Computed properties of TaNbRu2Ni4 (Pmm2)

This crystal was modelled from TaNbRu2Co4 (Pmm2; itself made from TaCo3 by substitution) by replacing Co by Ni.

Method
VASP relaxed the cell in r2SCAN, with PBE PAW potentials (Ni, Nb_sv, Ru_pv, Ta_pv), a 500 eV cutoff, Gaussian smearing of 0.1 eV. A copy was also relaxed with the machine-learned potential MACE-MPA-0.

Computing times, on virtual CPUs of a shared AMD EPYC server
Method | k-points | One run
r2SCAN (VASP) | 11×11×6 | 3.5 min on 16 CPUs
MACE-MPA-0 | n/a | under 1 s on 1 CPU
One run is the wall time to compute the 8-atom cell from scratch, at fixed geometry with those k-points, plus any analysis of its bands, orbitals and charges, which differs between methods.

The properties listed below are for a state with no moment on Ni. The density of states is a broadened average over interpolated bands, and can be 20% or more from the value at the Fermi level itself.

Structure
The crystal is orthorhombic (Pmm2). Its primitive cell in JSON:
{"lattice_angstrom": [[3.767, 0.0, 0.0], [0.0, 3.6652, 0.0], [0.0, 0.0, 7.4821]], "species": ["Ni", "Ni", "Ni", "Ni", "Nb", "Ru", "Ru", "Ta"], "fractional": [[0.5, 0.5, 0.9933], [0.5, 0.0, 0.242], [0.0, 0.5, 0.7579], [0.5, 0.0, 0.7578], [0.0, 0.0, 0.4993], [0.0, 0.5, 0.2413], [0.5, 0.5, 0.5096], [0.0, 0.0, 0.9987]]}

Properties
Property | r2SCAN | MACE-MPA-0
Formation energy (eV/atom) | −0.288 | −0.281
Volume per atom (Å³) | 12.91 | 13.30
Bulk modulus (GPa) | n/a | 240
Density of states at E_F (states/eV per atom) | 0.63 | n/a

It has no band gap in r2SCAN, and the states at the Fermi level are mainly Ni d and Ru d.

Stability
At 0 K, MACE-MPA-0 finds no imaginary vibration in a supercell of 32 atoms.